Relaxed structures: ZrWMo4N6

Hydrostatic pressure was applied to ZrWMo4N6. The atoms and the lattice relaxed at each pressure.

ZrWMo4N6 (P3m1), unstable to distortion according to a learned potential, relaxed in MS2 (VASP):
{"group": "P3m1", "cell": {"a": 2.875, "c": 17.229}, "sites": [["Mo", "1a", 0, 0, 0.1676], ["Mo", "1a", 0, 0, 0.3312], ["Mo", "1a", 0, 0, 0.4952], ["Mo", "1a", 0, 0, 0.8373], ["N", "1b", "1/3", "2/3", 0.2485], ["N", "1b", "1/3", "2/3", 0.5754], ["N", "1b", "1/3", "2/3", 0.9224], ["N", "1c", "2/3", "1/3", 0.0837], ["N", "1c", "2/3", "1/3", 0.4121], ["N", "1c", "2/3", "1/3", 0.7577], ["W", "1a", 0, 0, 0.0026], ["Zr", "1a", 0, 0, 0.6663]]}

ZrWMo4N6 (P3m1), at 2 GPa, relaxed in PBEsol (VASP):
{"group": "P3m1", "cell": {"a": 2.858, "c": 17.133}, "sites": [["Mo", "1a", 0, 0, 0.168], ["Mo", "1a", 0, 0, 0.3312], ["Mo", "1a", 0, 0, 0.4951], ["Mo", "1a", 0, 0, 0.8372], ["N", "1b", "1/3", "2/3", 0.2487], ["N", "1b", "1/3", "2/3", 0.5745], ["N", "1b", "1/3", "2/3", 0.9218], ["N", "1c", "2/3", "1/3", 0.0847], ["N", "1c", "2/3", "1/3", 0.4118], ["N", "1c", "2/3", "1/3", 0.7581], ["W", "1a", 0, 0, 0.0028], ["Zr", "1a", 0, 0, 0.6662]]}

ZrWMo4N6 (P3m1), at 4 GPa, relaxed in PBEsol (VASP):
{"group": "P3m1", "cell": {"a": 2.852, "c": 17.111}, "sites": [["Mo", "1a", 0, 0, 0.168], ["Mo", "1a", 0, 0, 0.3312], ["Mo", "1a", 0, 0, 0.4951], ["Mo", "1a", 0, 0, 0.8372], ["N", "1b", "1/3", "2/3", 0.2487], ["N", "1b", "1/3", "2/3", 0.5745], ["N", "1b", "1/3", "2/3", 0.9217], ["N", "1c", "2/3", "1/3", 0.0848], ["N", "1c", "2/3", "1/3", 0.4119], ["N", "1c", "2/3", "1/3", 0.7581], ["W", "1a", 0, 0, 0.0028], ["Zr", "1a", 0, 0, 0.6662]]}

ZrWMo4N6 (P3m1), at 8 GPa, relaxed in PBEsol (VASP):
{"group": "P3m1", "cell": {"a": 2.84, "c": 17.068}, "sites": [["Mo", "1a", 0, 0, 0.1679], ["Mo", "1a", 0, 0, 0.3312], ["Mo", "1a", 0, 0, 0.4951], ["Mo", "1a", 0, 0, 0.8371], ["N", "1b", "1/3", "2/3", 0.2488], ["N", "1b", "1/3", "2/3", 0.5746], ["N", "1b", "1/3", "2/3", 0.9216], ["N", "1c", "2/3", "1/3", 0.0849], ["N", "1c", "2/3", "1/3", 0.412], ["N", "1c", "2/3", "1/3", 0.7579], ["W", "1a", 0, 0, 0.0027], ["Zr", "1a", 0, 0, 0.6661]]}

ZrWMo4N6 (P3m1), at 8 GPa, relaxed in MS2 (VASP):
{"group": "P3m1", "cell": {"a": 2.851, "c": 17.141}, "sites": [["Mo", "1a", 0, 0, 0.1675], ["Mo", "1a", 0, 0, 0.3311], ["Mo", "1a", 0, 0, 0.4954], ["Mo", "1a", 0, 0, 0.8373], ["N", "1b", "1/3", "2/3", 0.2485], ["N", "1b", "1/3", "2/3", 0.5756], ["N", "1b", "1/3", "2/3", 0.922], ["N", "1c", "2/3", "1/3", 0.084], ["N", "1c", "2/3", "1/3", 0.4122], ["N", "1c", "2/3", "1/3", 0.7575], ["W", "1a", 0, 0, 0.0026], ["Zr", "1a", 0, 0, 0.6664]]}
